Relaxed structures: Na3OCl

In Na3OCl, every Na atom was replaced by Li or K. Each began in the structure of Na3OCl, and the atoms and the lattice relaxed within its symmetry.

Na3OCl (Pm-3m), relaxed in LDA (VASP):
{"group": "Pm-3m", "cell": {"a": 4.386}, "sites": [["Cl", "1b", 0.5, 0.5, 0.5], ["Na", "3d", 0, 0, 0.5], ["O", "1a", 0, 0, 0]]}

Na3OCl (Pm-3m), relaxed in PBEsol+D3(BJ) (Quantum ESPRESSO):
{"group": "Pm-3m", "cell": {"a": 4.41}, "sites": [["Cl", "1b", 0.5, 0.5, 0.5], ["Na", "3d", 0, 0, 0.5], ["O", "1a", 0, 0, 0]]}

Li3OCl (Pm-3m), relaxed in LDA (VASP):
{"group": "Pm-3m", "cell": {"a": 3.774}, "sites": [["Cl", "1b", 0.5, 0.5, 0.5], ["Li", "3d", 0, 0, 0.5], ["O", "1a", 0, 0, 0]]}

Li3OCl (Pm-3m), relaxed in PBEsol (SIESTA):
{"group": "Pm-3m", "cell": {"a": 3.87}, "sites": [["Cl", "1b", 0.5, 0.5, 0.5], ["Li", "3d", 0, 0, 0.5], ["O", "1a", 0, 0, 0]]}

K3OCl (Pm-3m), unstable to distortion according to a learned potential, relaxed in LDA (VASP):
{"group": "Pm-3m", "cell": {"a": 5.005}, "sites": [["Cl", "1b", 0.5, 0.5, 0.5], ["K", "3d", 0, 0, 0.5], ["O", "1a", 0, 0, 0]]}

K3OCl (Pm-3m), unstable to distortion according to a learned potential, relaxed in PBEsol+D3(BJ) (Quantum ESPRESSO):
{"group": "Pm-3m", "cell": {"a": 5.008}, "sites": [["Cl", "1b", 0.5, 0.5, 0.5], ["K", "3d", 0, 0, 0.5], ["O", "1a", 0, 0, 0]]}

K3OCl (Pm-3m), unstable to distortion according to a learned potential, relaxed in PBEsol (SIESTA):
{"group": "Pm-3m", "cell": {"a": 5.104}, "sites": [["Cl", "1b", 0.5, 0.5, 0.5], ["K", "3d", 0, 0, 0.5], ["O", "1a", 0, 0, 0]]}
